Relaxed structures: MgBe3Ge4P8

Biaxial strain was applied to MgBe3Ge4P8 in the (001) plane. Positive strain is tensile. Indices refer to the conventional cell of the ordered crystal (C2). On the tetragonal axes of the simpler crystal in which Be and Mg aren't told apart, (001) is of the type {110}. The atoms and the rest of the lattice relaxed, so that the only stress is the imposed one.

MgBe3Ge4P8 (C2), -0.75% biaxial strain in the (001) plane, relaxed in HSE06 (VASP):
{"group": "C2", "cell": {"a": 7.417, "b": 10.494, "c": 7.513, "beta": 90.07}, "sites": [["Be", "2b", 0, 0.9996, 0.5], ["Be", "4c", 0.2462, 0.2505, 0.2579], ["Ge", "2a", 0, 0.9974, 0], ["Ge", "2b", 0, 0.5024, 0.5], ["Ge", "4c", 0.2492, 0.7504, 0.2571], ["Mg", "2a", 0, 0.5027, 0], ["P", "4c", 0.01, 0.123, 0.2618], ["P", "4c", 0.0152, 0.6361, 0.7378], ["P", "4c", 0.2421, 0.8783, 0.5121], ["P", "4c", 0.2432, 0.8606, 0.9884]]}

MgBe3Ge4P8 (C2), -0.75% biaxial strain in the (001) plane, relaxed in PBEsol (VASP):
{"group": "C2", "cell": {"a": 7.403, "b": 10.489, "c": 7.503, "beta": 90.09}, "sites": [["Be", "2b", 0, 0.9992, 0.5], ["Be", "4c", 0.2446, 0.2507, 0.2585], ["Ge", "2a", 0, 0.9969, 0], ["Ge", "2b", 0, 0.5027, 0.5], ["Ge", "4c", 0.2493, 0.7503, 0.2574], ["Mg", "2a", 0, 0.5034, 0], ["P", "4c", 0.0109, 0.1225, 0.263], ["P", "4c", 0.0172, 0.637, 0.7379], ["P", "4c", 0.2413, 0.8785, 0.5133], ["P", "4c", 0.2442, 0.8598, 0.9872]]}

MgBe3Ge4P8 (C2), -0.75% biaxial strain in the (001) plane, relaxed in r2SCAN (VASP):
{"group": "C2", "cell": {"a": 7.435, "b": 10.51, "c": 7.532, "beta": 90.07}, "sites": [["Be", "2a", 0, 0.4996, 0], ["Be", "4c", 0.2465, 0.7505, 0.7576], ["Ge", "2a", 0, 0.0025, 0], ["Ge", "2b", 0, 0.4973, 0.5], ["Ge", "4c", 0.2493, 0.2504, 0.7569], ["Mg", "2b", 0, 0.0027, 0.5], ["P", "4c", 0.0097, 0.623, 0.7615], ["P", "4c", 0.0146, 0.1359, 0.238], ["P", "4c", 0.2424, 0.3783, 0.0118], ["P", "4c", 0.2433, 0.3609, 0.4889]]}

MgBe3Ge4P8 (C2), -1.5% biaxial strain in the (001) plane, relaxed in HSE06 (VASP):
{"group": "C2", "cell": {"a": 7.361, "b": 10.414, "c": 7.545, "beta": 90.06}, "sites": [["Be", "2a", 0, 0.4995, 0], ["Be", "4c", 0.2456, 0.7507, 0.7579], ["Ge", "2a", 0, 0.0028, 0], ["Ge", "2b", 0, 0.4976, 0.5], ["Ge", "4c", 0.2497, 0.2509, 0.757], ["Mg", "2b", 0, 0.0043, 0.5], ["P", "4c", 0.0103, 0.6224, 0.7618], ["P", "4c", 0.0155, 0.136, 0.2374], ["P", "4c", 0.2419, 0.3779, 0.0122], ["P", "4c", 0.244, 0.3601, 0.4885]]}

MgBe3Ge4P8 (C2), -1.5% biaxial strain in the (001) plane, relaxed in PBEsol (VASP):
{"group": "C2", "cell": {"a": 7.347, "b": 10.41, "c": 7.538, "beta": 90.08}, "sites": [["Be", "2a", 0, 0.4992, 0], ["Be", "4c", 0.244, 0.751, 0.7584], ["Ge", "2a", 0, 0.0031, 0], ["Ge", "2b", 0, 0.497, 0.5], ["Ge", "4c", 0.2499, 0.2508, 0.7573], ["Mg", "2b", 0, 0.0052, 0.5], ["P", "4c", 0.0112, 0.6218, 0.763], ["P", "4c", 0.0175, 0.1369, 0.2374], ["P", "4c", 0.2412, 0.3781, 0.0134], ["P", "4c", 0.2451, 0.3592, 0.4873]]}

MgBe3Ge4P8 (C2), -1.5% biaxial strain in the (001) plane, relaxed in r2SCAN (VASP):
{"group": "C2", "cell": {"a": 7.379, "b": 10.431, "c": 7.564, "beta": 90.06}, "sites": [["Be", "2a", 0, 0.4994, 0], ["Be", "4c", 0.2459, 0.7507, 0.7576], ["Ge", "2a", 0, 0.0028, 0], ["Ge", "2b", 0, 0.4975, 0.5], ["Ge", "4c", 0.2497, 0.2508, 0.7568], ["Mg", "2b", 0, 0.0043, 0.5], ["P", "4c", 0.0101, 0.6224, 0.7615], ["P", "4c", 0.015, 0.1357, 0.2376], ["P", "4c", 0.2422, 0.3779, 0.0118], ["P", "4c", 0.2441, 0.3604, 0.489]]}

MgBe3Ge4P8 (C2), -2.25% biaxial strain in the (001) plane, relaxed in HSE06 (VASP):
{"group": "C2", "cell": {"a": 7.305, "b": 10.335, "c": 7.58, "beta": 90.05}, "sites": [["Be", "2a", 0, 0.4994, 0], ["Be", "4c", 0.2451, 0.751, 0.7578], ["Ge", "2a", 0, 0.0033, 0], ["Ge", "2b", 0, 0.4977, 0.5], ["Ge", "4c", 0.2498, 0.7514, 0.243], ["Mg", "2b", 0, 0.0059, 0.5], ["P", "4c", 0.0107, 0.6217, 0.7618], ["P", "4c", 0.0159, 0.1358, 0.237], ["P", "4c", 0.2418, 0.3775, 0.0123], ["P", "4c", 0.2448, 0.3595, 0.4886]]}

MgBe3Ge4P8 (C2), -2.25% biaxial strain in the (001) plane, relaxed in PBEsol (VASP):
{"group": "C2", "cell": {"a": 7.291, "b": 10.331, "c": 7.576, "beta": 90.07}, "sites": [["Be", "2b", 0, 0.9992, 0.5], ["Be", "4c", 0.2434, 0.2514, 0.2582], ["Ge", "2a", 0, 0.997, 0], ["Ge", "2b", 0, 0.5036, 0.5], ["Ge", "4c", 0.2495, 0.2512, 0.7427], ["Mg", "2a", 0, 0.5071, 0], ["P", "4c", 0.0116, 0.1209, 0.2629], ["P", "4c", 0.0178, 0.6368, 0.7369], ["P", "4c", 0.2411, 0.8776, 0.5134], ["P", "4c", 0.2461, 0.8586, 0.9875]]}

MgBe3Ge4P8 (C2), -2.25% biaxial strain in the (001) plane, relaxed in r2SCAN (VASP):
{"group": "C2", "cell": {"a": 7.322, "b": 10.352, "c": 7.599, "beta": 90.05}, "sites": [["Be", "2a", 0, 0.4993, 0], ["Be", "4c", 0.2452, 0.7509, 0.7575], ["Ge", "2a", 0, 0.0034, 0], ["Ge", "2b", 0, 0.4975, 0.5], ["Ge", "4c", 0.2498, 0.7513, 0.2431], ["Mg", "2b", 0, 0.006, 0.5], ["P", "4c", 0.0104, 0.6217, 0.7614], ["P", "4c", 0.0153, 0.1356, 0.2371], ["P", "4c", 0.2421, 0.3775, 0.012], ["P", "4c", 0.245, 0.3598, 0.4891]]}

MgBe3Ge4P8 (C2), -2.25% biaxial strain in the (001) plane, other dimensions held, relaxed in HSE06 (VASP):
{"group": "C2", "cell": {"a": 7.305, "b": 10.335, "c": 7.483, "beta": 90.07}, "sites": [["Be", "2a", 0, 0.4994, 0], ["Be", "4c", 0.2449, 0.7508, 0.7581], ["Ge", "2a", 0, 0.0027, 0], ["Ge", "2b", 0, 0.4977, 0.5], ["Ge", "4c", 0.2498, 0.2508, 0.7571], ["Mg", "2b", 0, 0.0045, 0.5], ["P", "4c", 0.0108, 0.6222, 0.7624], ["P", "4c", 0.0165, 0.1363, 0.2377], ["P", "4c", 0.2414, 0.3779, 0.0128], ["P", "4c", 0.2444, 0.3598, 0.4878]]}

MgBe3Ge4P8 (C2), -2.25% biaxial strain in the (001) plane, other dimensions held, relaxed in PBEsol (VASP):
{"group": "C2", "cell": {"a": 7.291, "b": 10.331, "c": 7.471, "beta": 90.1}, "sites": [["Be", "2b", 0, 0.999, 0.5], ["Be", "4c", 0.2431, 0.2512, 0.2586], ["Ge", "2a", 0, 0.9971, 0], ["Ge", "2b", 0, 0.503, 0.5], ["Ge", "4c", 0.25, 0.7507, 0.2574], ["Mg", "2a", 0, 0.5054, 0], ["P", "4c", 0.0116, 0.1215, 0.2636], ["P", "4c", 0.0185, 0.6374, 0.7376], ["P", "4c", 0.2408, 0.8781, 0.514], ["P", "4c", 0.2455, 0.859, 0.9867]]}

MgBe3Ge4P8 (C2), -2.25% biaxial strain in the (001) plane, other dimensions held, relaxed in r2SCAN (VASP):
{"group": "C2", "cell": {"a": 7.322, "b": 10.352, "c": 7.502, "beta": 90.08}, "sites": [["Be", "2a", 0, 0.4993, 0], ["Be", "4c", 0.245, 0.7508, 0.7578], ["Ge", "2a", 0, 0.0029, 0], ["Ge", "2b", 0, 0.4974, 0.5], ["Ge", "4c", 0.2499, 0.2508, 0.7569], ["Mg", "2b", 0, 0.0046, 0.5], ["P", "4c", 0.0105, 0.6221, 0.762], ["P", "4c", 0.0159, 0.1362, 0.2378], ["P", "4c", 0.2419, 0.3779, 0.0125], ["P", "4c", 0.2447, 0.3601, 0.4883]]}
